Tetragonal Y2Sc2CSn2 from first principles

Y2Sc2CSn2 was built from Y2Sc2CSb2 (I4/mmm) by replacing Sb by Sn.

Method
We optimised the atoms and lattice with plane-wave r2SCAN in our DFT code, keeping the symmetry. For comparison we relaxed it with PBEsol (our DFT code), the machine-learned potential PET-OMAD-S and rVV10 (VASP).

Computing times, on virtual CPUs of a shared AMD EPYC server
Method | k-points | One run
r2SCAN (our DFT code) | 9×9×9 | 80 s on 1 CPU
PBEsol (our DFT code) | 9×9×9 | 55 s on 1 CPU
rVV10 (VASP) | 9×9×9 | not given
SCAN (VASP) | 9×9×9 | not given
OFR2 (VASP) | 9×9×9 | not given
HSE06 (our DFT code) | 9×9×9 | 62 s on 16 CPUs
PET-OMAD-S | n/a | under 1 s on 1 CPU
One run is the wall time to compute the 7-atom cell from scratch, at fixed geometry with those k-points, plus any analysis of its bands, orbitals and charges, which differs between methods.

The formation energy's elemental references include diamond-cubic C.

Structure
The crystal is tetragonal (I4/mmm). Its primitive cell in POSCAR format:
Y2Sc2CSn2
1.0
0 -4.5296 0
-4.5296 0 0
2.2648 -2.2648 -7.8662
C Sc Y Sn
1 2 2 2
Direct
0 0 0
0.5 0 0
0 0.5 0
0.1588 0.8412 0.6824
0.8412 0.1588 0.3176
0.3642 0.6358 0.2717
0.6358 0.3642 0.7283

Properties
Formation energy (eV/atom): r2SCAN gives −1.004, PBEsol gives −0.901, PET-OMAD-S gives −0.897, rVV10 gives −0.807
Volume per atom (Å³): r2SCAN gives 23.06, PBEsol gives 22.31, PET-OMAD-S gives 22.38, rVV10 gives 23.45
Bulk modulus (GPa): PBEsol gives 82, PET-OMAD-S gives 74
Shear modulus (GPa): PBEsol gives 53, PET-OMAD-S gives 50
Debye temperature from elasticity (K): PBEsol gives 363, PET-OMAD-S gives 352
Highest TO phonon at Γ (cm⁻¹): PBEsol gives 502, PET-OMAD-S gives 459

It has no band gap in r2SCAN. It has none in HSE06 either.

Stability
At 0 K, PBEsol finds no imaginary vibration at the zone centre.